Relaxed structures: KIO3

In KIO3, one K atom in 8 was replaced by Ca or Ba. All runs used one cell of 40 atoms, in which the atoms and the lattice relaxed.

KIO3 (R3c), relaxed in MS1 (VASP):
{"group": "R3c", "cell": {"a": 6.321, "c": 15.911}, "sites": [["I", "6a", 0, 0, 0.2508], ["K", "6a", 0, 0, 0.004], ["O", "18b", 0.0444, 0.4648, 0.4706]]}

KIO3 (R3c), relaxed in r2SCAN (VASP):
{"group": "R3c", "cell": {"a": 6.285, "c": 15.41}, "sites": [["I", "6a", 0, 0, 0.25], ["K", "6a", 0, 0, 0.4994], ["O", "18b", 0.0467, 0.4656, 0.4724]]}

KIO3 (R3c), relaxed in HSE06 (our DFT code):
{"group": "R3c", "cell": {"a": 6.292, "c": 16.115}, "sites": [["I", "6a", 0, 0, 0.2511], ["K", "6a", 0, 0, 0.0079], ["O", "18b", 0.0479, 0.4629, 0.4692]]}

KIO3 (R3c), relaxed in rev-vdW-DF2 (CP2K):
{"group": "R3c", "cell": {"a": 6.252, "c": 15.736}, "sites": [["I", "6a", 0, 0, 0.2498], ["K", "6a", 0, 0, 0.0007], ["O", "18b", 0.0259, 0.4568, 0.472]]}

Ca substituting for K in KIO3 (R3c), 1 in 8, relaxed in PBEsol (our DFT code):
{"group": "R3", "cell": {"a": 12.212, "c": 15.654}, "sites": [["Ca", "3a", 0, 0, 0.973], ["I", "3a", 0, 0, 0.2561], ["I", "3a", 0, 0, 0.7455], ["I", "9b", 0.0137, 0.5137, 0.7505], ["I", "9b", 0.1674, 0.3367, 0.5858], ["K", "3a", 0, 0, 0.5053], ["K", "9b", 0.0076, 0.5052, 0.0013], ["K", "9b", 0.1691, 0.83, 0.8407], ["O", "9b", 0.0179, 0.7751, 0.5289], ["O", "9b", 0.0273, 0.294, 0.5187], ["O", "9b", 0.0279, 0.2023, 0.0201], ["O", "9b", 0.0379, 0.1471, 0.6888], ["O", "9b", 0.0557, 0.6686, 0.7037], ["O", "9b", 0.0592, 0.9072, 0.1989], ["O", "9b", 0.1707, 0.1143, 0.8725], ["O", "9b", 0.2031, 0.0816, 0.3528]]}

Ca substituting for K in KIO3 (R3c), 1 in 8, relaxed in r2SCAN (VASP):
{"group": "R3", "cell": {"a": 12.365, "c": 15.755}, "sites": [["Ca", "3a", 0, 0, 0.9708], ["I", "3a", 0, 0, 0.2569], ["I", "3a", 0, 0, 0.7429], ["I", "9b", 0.016, 0.5147, 0.7491], ["I", "9b", 0.1681, 0.3374, 0.5846], ["K", "3a", 0, 0, 0.5107], ["K", "9b", 0.0089, 0.5065, 0.0022], ["K", "9b", 0.1704, 0.8292, 0.8407], ["O", "9b", 0.0001, 0.7207, 0.039], ["O", "9b", 0.02, 0.7767, 0.5307], ["O", "9b", 0.0312, 0.1989, 0.0209], ["O", "9b", 0.0316, 0.1421, 0.687], ["O", "9b", 0.0343, 0.299, 0.516], ["O", "9b", 0.0572, 0.9087, 0.2014], ["O", "9b", 0.174, 0.1192, 0.8735], ["O", "9b", 0.2059, 0.4549, 0.0171]]}

Ba substituting for K in KIO3 (R3c), 1 in 8, relaxed in PBEsol (our DFT code) (doubtful):
{"group": "R3", "cell": {"a": 12.315, "c": 15.445}, "sites": [["Ba", "3a", 0, 0, 0.0088], ["I", "3a", 0, 0, 0.2505], ["I", "3a", 0, 0, 0.7505], ["I", "9b", 0.0005, 0.5002, 0.7525], ["I", "9b", 0.1643, 0.3337, 0.5859], ["K", "3a", 0, 0, 0.4994], ["K", "9b", 0.0016, 0.504, 0.0004], ["K", "9b", 0.0041, 0.5041, 0.5034], ["O", "9b", 0.0143, 0.2311, 0.03], ["O", "9b", 0.0154, 0.2819, 0.5272], ["O", "9b", 0.0165, 0.7441, 0.0261], ["O", "9b", 0.0241, 0.7777, 0.5212], ["O", "9b", 0.0483, 0.9015, 0.1889], ["O", "9b", 0.0542, 0.1496, 0.6923], ["O", "9b", 0.1756, 0.1013, 0.8683], ["O", "9b", 0.1876, 0.0715, 0.3568]]}

Ba substituting for K in KIO3 (R3c), 1 in 8, relaxed in MS1 (VASP):
{"group": "R3", "cell": {"a": 12.55, "c": 15.734}, "sites": [["Ba", "3a", 0, 0, 0.0062], ["I", "3a", 0, 0, 0.2492], ["I", "3a", 0, 0, 0.7485], ["I", "9b", 0.0008, 0.4993, 0.7517], ["I", "9b", 0.1628, 0.3339, 0.5847], ["K", "3a", 0, 0, 0.497], ["K", "9b", 0.0001, 0.5048, 0.9988], ["K", "9b", 0.0064, 0.5067, 0.5014], ["O", "9b", 0.0153, 0.2284, 0.033], ["O", "9b", 0.0156, 0.286, 0.5303], ["O", "9b", 0.0223, 0.7448, 0.0253], ["O", "9b", 0.0306, 0.783, 0.5198], ["O", "9b", 0.0407, 0.8977, 0.1906], ["O", "9b", 0.0534, 0.1472, 0.6921], ["O", "9b", 0.1781, 0.1013, 0.8691], ["O", "9b", 0.1913, 0.067, 0.3589]]}

Ba substituting for K in KIO3 (R3c), 1 in 8, relaxed in rev-vdW-DF2 (CP2K):
{"group": "R3", "cell": {"a": 12.424, "c": 15.653}, "sites": [["Ba", "3a", 0, 0, 0.0108], ["I", "3a", 0, 0, 0.2516], ["I", "3a", 0, 0, 0.7507], ["I", "9b", 0.0017, 0.5042, 0.2521], ["I", "9b", 0.1611, 0.8276, 0.0856], ["K", "3a", 0, 0, 0.4994], ["K", "9b", 0.0123, 0.5015, 0.0018], ["K", "9b", 0.1609, 0.3374, 0.8393], ["O", "9b", 0.0006, 0.7678, 0.5344], ["O", "9b", 0.0241, 0.2401, 0.0155], ["O", "9b", 0.0266, 0.2789, 0.5126], ["O", "9b", 0.0396, 0.1528, 0.6948], ["O", "9b", 0.0699, 0.6714, 0.7055], ["O", "9b", 0.0763, 0.1557, 0.1856], ["O", "9b", 0.1728, 0.1189, 0.8705], ["O", "9b", 0.1782, 0.0909, 0.3542]]}
